Relaxed structures: VAu

In VAu, every Au atom was replaced by Ni, Ru or Pd. Each began in the structure of VAu, and the atoms and the lattice relaxed within its symmetry.

VAu (P4/mmm), spin-polarized, relaxed in r2SCAN (VASP) (doubtful):
{"group": "P4/mmm", "cell": {"a": 2.778, "c": 4.123}, "sites": [["Au", "1d", 0.5, 0.5, 0.5], ["V", "1a", 0, 0, 0]]}

VAu (P4/mmm), spin-polarized, relaxed in PBEsol (VASP):
{"group": "P4/mmm", "cell": {"a": 2.702, "c": 4.091}, "sites": [["Au", "1d", 0.5, 0.5, 0.5], ["V", "1a", 0, 0, 0]]}

VPd (P4/mmm), held on the lattice of VAu, relaxed in r2SCAN (VASP):
{"group": "P4/mmm", "cell": {"a": 2.778, "c": 4.123}, "sites": [["Pd", "1d", 0.5, 0.5, 0.5], ["V", "1a", 0, 0, 0]]}

VPd (P4/mmm), held on the lattice of VAu, relaxed in PBEsol (VASP):
{"group": "P4/mmm", "cell": {"a": 2.702, "c": 4.091}, "sites": [["Pd", "1d", 0.5, 0.5, 0.5], ["V", "1a", 0, 0, 0]]}
